Relaxed structures: FeNi2Ga

In FeNi2Ga, every Fe atom was replaced by Cr, Mn, Co or Ru. Each began in the structure of FeNi2Ga, and the atoms and the lattice relaxed within its symmetry.

CrNi2Ga (P4/mmm), spin-polarized, relaxed in LDA (our DFT code):
{"group": "P4/mmm", "cell": {"a": 3.672, "c": 3.364}, "sites": [["Cr", "1a", 0, 0, 0], ["Ga", "1c", 0.5, 0.5, 0], ["Ni", "2e", 0, 0.5, 0.5]]}

CrNi2Ga (P4/mmm), spin-polarized, relaxed in r2SCAN (our DFT code):
{"group": "P4/mmm", "cell": {"a": 3.809, "c": 3.345}, "sites": [["Cr", "1a", 0, 0, 0], ["Ga", "1c", 0.5, 0.5, 0], ["Ni", "2e", 0, 0.5, 0.5]]}

MnNi2Ga (P4/mmm), spin-polarized, relaxed in PBEsol (VASP):
{"group": "P4/mmm", "cell": {"a": 3.721, "c": 3.39}, "sites": [["Ga", "1c", 0.5, 0.5, 0], ["Mn", "1a", 0, 0, 0], ["Ni", "2e", 0, 0.5, 0.5]]}

MnNi2Ga (P4/mmm), spin-polarized, relaxed in LDA (our DFT code):
{"group": "P4/mmm", "cell": {"a": 3.654, "c": 3.378}, "sites": [["Ga", "1c", 0.5, 0.5, 0], ["Mn", "1a", 0, 0, 0], ["Ni", "2e", 0, 0.5, 0.5]]}

CoNi2Ga (P4/mmm), spin-polarized, relaxed in LDA (our DFT code):
{"group": "P4/mmm", "cell": {"a": 3.468, "c": 3.537}, "sites": [["Co", "1a", 0, 0, 0], ["Ga", "1c", 0.5, 0.5, 0], ["Ni", "2e", 0, 0.5, 0.5]]}

RuNi2Ga (P4/mmm), spin-polarized, relaxed in LDA (our DFT code):
{"group": "P4/mmm", "cell": {"a": 3.525, "c": 3.735}, "sites": [["Ga", "1c", 0.5, 0.5, 0], ["Ni", "2e", 0, 0.5, 0.5], ["Ru", "1a", 0, 0, 0]]}

RuNi2Ga (P4/mmm), spin-polarized, relaxed in r2SCAN (our DFT code) (doubtful):
{"group": "P4/mmm", "cell": {"a": 3.611, "c": 3.747}, "sites": [["Ga", "1c", 0.5, 0.5, 0], ["Ni", "2e", 0, 0.5, 0.5], ["Ru", "1a", 0, 0, 0]]}

RuNi2Ga (P4/mmm), held on the lattice of FeNi2Ga, spin-polarized, relaxed in PBEsol (VASP):
{"group": "P4/mmm", "cell": {"a": 3.574, "c": 3.54}, "sites": [["Ga", "1c", 0.5, 0.5, 0], ["Ni", "2e", 0, 0.5, 0.5], ["Ru", "1a", 0, 0, 0]]}

RuNi2Ga (P4/mmm), held on the lattice of FeNi2Ga, spin-polarized, relaxed in LDA (our DFT code):
{"group": "P4/mmm", "cell": {"a": 3.523, "c": 3.51}, "sites": [["Ga", "1c", 0.5, 0.5, 0], ["Ni", "2e", 0, 0.5, 0.5], ["Ru", "1a", 0, 0, 0]]}

RuNi2Ga (P4/mmm), held on the lattice of FeNi2Ga, spin-polarized, relaxed in r2SCAN (our DFT code) (doubtful):
{"group": "P4/mmm", "cell": {"a": 3.701, "c": 3.406}, "sites": [["Ga", "1c", 0.5, 0.5, 0], ["Ni", "2e", 0, 0.5, 0.5], ["Ru", "1a", 0, 0, 0]]}
